Magnetic moments of La3FeSnO8 (Cmcm)

The starting structure is that of La3PbVO8 (Cmcm), with V replaced by Fe, and Pb replaced by Sn.

VASP relaxed the atoms and the lattice in PBE+U, with PBE PAW potentials (O, Fe_pv, Sn_d, La), a 520 eV cutoff, Gaussian smearing of 0.05 eV, U = 5.3 eV on Fe d and 4×4×3 k-points along the computed cell's own vectors. r2SCAN was run once at that geometry, with no U, from the same starting spins. The spins are collinear and spin–orbit coupling is left out, so no moment has an orbital part. An atom's moment is the part within a sphere round it, so the atoms' moments needn't add up to the cell's. In a test, such moments on V to Ni lay typically 0.2 to 0.4 μB from measured ordered moments. In a test, a search of spin orders like the one below ended with antiparallel spins for three in four known antiferromagnets, and with parallel ones for seven in eight ferromagnets.

Computing times, on virtual CPUs of a shared Intel Xeon server
Method | k-points | Work | Runs | Total CPU time
PBE+U (VASP) | 4×4×3 | 1 cell of 26 atoms, relaxed | 3 | 3.1 h
r2SCAN (VASP) | 4×4×3 | 1 cell of 26 atoms, fixed geometry | 1 | 2.9 h
A total includes any relaxation, mostly from another method's geometry, and further runs for band edges, spin states, other properties or references, whose cells and meshes can differ.

The PBE+U formation energy is against the pure elements, each relaxed by the same method but with no U on Fe. It includes the fitted corrections of Wang et al. (2021) that the Materials Project uses: −0.687 eV for each O and −2.256 eV for each Fe. In a test on known compounds, such values lay typically 0.05 eV per atom from measured enthalpies, and over 0.18 in one case of ten. It doesn't show whether the crystal is stable against other compounds.

The crystal is orthorhombic (Cmcm). Its 26-atom cell in fractional coordinates:
a, b, c = 9.365, 9.365, 7.411 Å; α, β, γ = 90°, 90°, 141.96°
O 0.7472 0.2528 0.995
O 0.2528 0.7472 0.495
O 0.2528 0.7472 0.005
O 0.7472 0.2528 0.505
O 0.2445 0.2445 0
O 0.7555 0.7555 0.5
O 0.7555 0.7555 0
O 0.2445 0.2445 0.5
O 0.8768 0.6134 0.25
O 0.1232 0.3866 0.75
O 0.6134 0.8768 0.75
O 0.3866 0.1232 0.25
O 0.3927 0.1236 0.75
O 0.6073 0.8764 0.25
O 0.1236 0.3927 0.25
O 0.8764 0.6073 0.75
Fe 0.6996 0.3004 0.75
Fe 0.3004 0.6996 0.25
Sn 0.7055 0.2945 0.25
Sn 0.2945 0.7055 0.75
La 0.4964 0.5036 0.25
La 0.5036 0.4964 0.75
La 0.1078 0.8922 0.9991
La 0.8922 0.1078 0.4991
La 0.8922 0.1078 0.0009
La 0.1078 0.8922 0.5009

Spin moments in μB, in the same order of atoms:
PBE+U: 0.09 0.09 0.09 0.09 0.00 0.00 0.00 0.00 0.01 0.01 0.01 0.01 0.18 0.18 0.18 0.18 4.18 4.18 0.02 0.02 0.00 0.00 0.02 0.02 0.02 0.02
r2SCAN: 0.11 0.11 0.11 0.11 0.01 0.01 0.01 0.01 0.01 0.01 0.01 0.01 0.23 0.23 0.23 0.23 3.97 3.97 0.03 0.03 0.00 0.00 0.02 0.02 0.02 0.02

Property | Method and value
Net spin moment of the 26-atom cell | PBE+U gives 10.00 μB, r2SCAN gives 10.00 μB
Formation energy | PBE+U gives −3.007 eV/atom
Volume | PBE+U gives 15.41 Å³ per atom

In PBE+U the state given has parallel spins, and a gap at the computed k-points. Its spins started with sizes of 5 μB on Fe. The crystal was first relaxed from a start with parallel spins, and one other pattern of signs was then tried at that geometry. The first state is the one given. The other had antiparallel spins that cancel, and lay 1 meV per atom of Fe above it. So small a difference leaves the true order open. The relaxation kept the symmetry of the atoms and their starting spins. Any distortions of under 0.02 Å were then averaged out.